Relaxed structures: ZnTiF6

In ZnTiF6, every Ti atom was replaced by Ge, Zr or Hf. Each began in the structure of ZnTiF6, and the atoms and the lattice relaxed within its symmetry.

ZnTiF6 (P-31c), relaxed in OFR2 (VASP):
{"group": "P-31c", "cell": {"a": 4.934, "c": 9.196}, "sites": [["F", "12i", 0.025, 0.321, 0.1186], ["Ti", "2b", 0, 0, 0], ["Zn", "2c", "1/3", "2/3", 0.25]]}

ZnTiF6 (P-31c), relaxed in LDA (SIESTA):
{"group": "P-31c", "cell": {"a": 4.727, "c": 9.014}, "sites": [["F", "12i", 0.0015, 0.3203, 0.6204], ["Ti", "2b", 0, 0, 0], ["Zn", "2c", "1/3", "2/3", 0.25]]}

ZnGeF6 (P-31c), relaxed in PBEsol (Quantum ESPRESSO):
{"group": "P-31c", "cell": {"a": 4.883, "c": 9.049}, "sites": [["F", "12i", 0.0214, 0.3136, 0.116], ["Ge", "2b", 0, 0, 0], ["Zn", "2c", "1/3", "2/3", 0.25]]}

ZnGeF6 (P-31c), relaxed in OFR2 (VASP):
{"group": "P-31c", "cell": {"a": 4.822, "c": 9.024}, "sites": [["F", "12i", 0.0117, 0.3127, 0.1164], ["Ge", "2b", 0, 0, 0], ["Zn", "2c", "1/3", "2/3", 0.25]]}

ZnZrF6 (P-31c), relaxed in PBEsol (Quantum ESPRESSO):
{"group": "P-31c", "cell": {"a": 5.201, "c": 9.604}, "sites": [["F", "12i", 0.0486, 0.3354, 0.1224], ["Zn", "2c", "1/3", "2/3", 0.25], ["Zr", "2b", 0, 0, 0]]}

ZnZrF6 (P-31c), relaxed in OFR2 (VASP):
{"group": "P-31c", "cell": {"a": 5.089, "c": 9.607}, "sites": [["F", "12i", 0.0316, 0.3353, 0.1233], ["Zn", "2c", "1/3", "2/3", 0.25], ["Zr", "2b", 0, 0, 0]]}

ZnHfF6 (P-31c), relaxed in r2SCAN (VASP):
{"group": "P-31c", "cell": {"a": 5.09, "c": 9.563}, "sites": [["F", "12i", 0.0346, 0.3333, 0.1223], ["Hf", "2b", 0, 0, 0], ["Zn", "2c", "1/3", "2/3", 0.25]]}

ZnHfF6 (P-31c), relaxed in OFR2 (VASP):
{"group": "P-31c", "cell": {"a": 5.068, "c": 9.539}, "sites": [["F", "12i", 0.0311, 0.3331, 0.1224], ["Hf", "2b", 0, 0, 0], ["Zn", "2c", "1/3", "2/3", 0.25]]}

ZnHfF6 (P-31c), relaxed in LDA (SIESTA):
{"group": "P-31c", "cell": {"a": 4.821, "c": 9.454}, "sites": [["F", "12i", 0.0038, 0.3336, 0.124], ["Hf", "2b", 0, 0, 0], ["Zn", "2c", "1/3", "2/3", 0.25]]}

ZnZrF6 (P-31c), held on the lattice of ZnTiF6, relaxed in PBEsol (Quantum ESPRESSO):
{"group": "P-31c", "cell": {"a": 5.018, "c": 9.224}, "sites": [["F", "12i", 0.0156, 0.3339, 0.1248], ["Zn", "2c", "1/3", "2/3", 0.25], ["Zr", "2b", 0, 0, 0]]}

ZnZrF6 (P-31c), held on the lattice of ZnTiF6, relaxed in r2SCAN (VASP):
{"group": "P-31c", "cell": {"a": 4.953, "c": 9.23}, "sites": [["F", "12i", 0.0073, 0.3348, 0.1254], ["Zn", "2c", "1/3", "2/3", 0.25], ["Zr", "2b", 0, 0, 0]]}

ZnZrF6 (P-31c), held on the lattice of ZnTiF6, relaxed in OFR2 (VASP):
{"group": "P-31c", "cell": {"a": 4.934, "c": 9.197}, "sites": [["F", "12i", 0.0042, 0.3342, 0.1255], ["Zn", "2c", "1/3", "2/3", 0.25], ["Zr", "2b", 0, 0, 0]]}
